Relaxed structures: Y4AuAl3

One point defect at a time was put into Y4AuAl3: Y vacancy (14-fold site); Y interstitial. The perfect cell has 32 atoms. Its lattice was held, and the atoms relaxed.

Y4AuAl3 (P4/mmm), relaxed in PBEsol:
{"group": "P4/mmm", "cell": {"a": 3.567, "c": 14.256}, "sites": [["Al", "1d", 0.5, 0.5, 0.5], ["Al", "2h", 0.5, 0.5, 0.2511], ["Au", "1c", 0.5, 0.5, 0], ["Y", "2g", 0, 0, 0.1225], ["Y", "2g", 0, 0, 0.3754]]}

A neutral Y vacancy (14-fold site) in Y4AuAl3 (P4/mmm), 32-atom cell, relaxed in r2SCAN:
{"group": "I4mm", "cell": {"a": 7.213, "c": 28.82}, "sites": [["Al", "8c", 0.216, 0.216, 0.1199], ["Al", "8c", 0.2249, 0.2249, 0.8783], ["Al", "8c", 0.2465, 0.2465, 0.749], ["Au", "8c", 0.2198, 0.2198, 0.4985], ["Y", "2a", 0, 0, 0.194], ["Y", "2a", 0, 0, 0.3175], ["Y", "2a", 0, 0, 0.4325], ["Y", "2a", 0, 0, 0.5682], ["Y", "2a", 0, 0, 0.6825], ["Y", "2a", 0, 0, 0.81], ["Y", "2a", 0, 0, 0.9672], ["Y", "4b", 0, 0.5, 0.0572], ["Y", "4b", 0, 0.5, 0.1829], ["Y", "4b", 0, 0.5, 0.3131], ["Y", "4b", 0, 0.5, 0.4388]]}

A neutral Y vacancy (14-fold site) in Y4AuAl3 (P4/mmm), 32-atom cell, relaxed in PBEsol:
{"group": "I4mm", "cell": {"a": 7.135, "c": 28.512}, "sites": [["Al", "8c", 0.2163, 0.2163, 0.1196], ["Al", "8c", 0.2253, 0.2253, 0.8785], ["Al", "8c", 0.2464, 0.2464, 0.7488], ["Au", "8c", 0.2192, 0.2192, 0.4988], ["Y", "2a", 0, 0, 0.1937], ["Y", "2a", 0, 0, 0.3172], ["Y", "2a", 0, 0, 0.4321], ["Y", "2a", 0, 0, 0.5688], ["Y", "2a", 0, 0, 0.6824], ["Y", "2a", 0, 0, 0.8102], ["Y", "2a", 0, 0, 0.9681], ["Y", "4b", 0, 0.5, 0.0573], ["Y", "4b", 0, 0.5, 0.1827], ["Y", "4b", 0, 0.5, 0.3131], ["Y", "4b", 0, 0.5, 0.4389]]}

A neutral Y interstitial in Y4AuAl3 (P4/mmm), 32-atom cell, relaxed in r2SCAN:
33
Lattice="0 7.2129 0 -7.2129 0 0 3.6064 3.6064 14.4101" pbc="T T T"
Y -3.715 7.104 1.567
Y -0.109 1.355 1.77
Y -5.181 3.497 1.768
Y -2.25 3.497 1.77
Y -0.109 5.639 1.77
Al -5.144 1.319 3.911
Al -2.286 1.318 3.912
Al -5.144 5.676 3.911
Al -2.286 5.676 3.912
Y -0.109 3.497 4.735
Y -3.716 3.497 5.472
Y -0.108 7.104 5.475
Y -3.716 7.104 6.049
Al -1.657 1.95 7.193
Al 1.439 1.95 7.195
Al -1.657 5.044 7.193
Al 1.439 5.044 7.195
Y -3.715 7.104 8.91
Y -3.716 3.497 9.034
Y -0.11 7.104 9.033
Y -0.111 3.497 9.271
Al -2.115 5.502 10.873
Al 1.896 5.502 10.872
Al -2.115 8.705 10.873
Al 1.896 8.705 10.872
Y -0.109 3.497 12.167
Y -3.716 3.497 12.613
Y -0.109 7.104 12.612
Y -3.716 7.104 13.142
Au -1.679 5.067 14.017
Au 1.46 5.067 14.017
Au -1.679 9.14 14.017
Au 1.46 9.14 14.017

A neutral Y interstitial in Y4AuAl3 (P4/mmm), 32-atom cell, relaxed in PBEsol:
33
Lattice="0 7.1346 0 -7.1346 0 0 3.5673 3.5673 14.2562" pbc="T T T"
Y -3.676 7.027 1.604
Y -0.109 1.338 1.744
Y -5.125 3.459 1.74
Y -2.232 3.459 1.742
Y -0.109 5.58 1.744
Al -5.11 1.327 3.889
Al -2.238 1.324 3.891
Al -5.11 5.592 3.889
Al -2.238 5.594 3.891
Y -0.107 3.459 4.704
Y -3.675 3.459 5.42
Y -0.106 7.027 5.426
Y -3.676 7.027 5.982
Al -1.663 1.906 7.111
Al 1.447 1.907 7.112
Al -1.663 5.012 7.111
Al 1.447 5.011 7.112
Y -3.675 7.027 8.823
Y -3.675 3.459 8.936
Y -0.108 7.026 8.936
Y -0.109 3.459 9.125
Al -2.084 5.434 10.747
Al 1.867 5.434 10.747
Al -2.084 8.619 10.747
Al 1.867 8.619 10.747
Y -0.108 3.459 12.014
Y -3.676 3.459 12.474
Y -0.108 7.027 12.472
Y -3.677 7.027 13
Au -1.646 4.997 13.868
Au 1.429 4.997 13.868
Au -1.646 9.056 13.868
Au 1.429 9.056 13.868
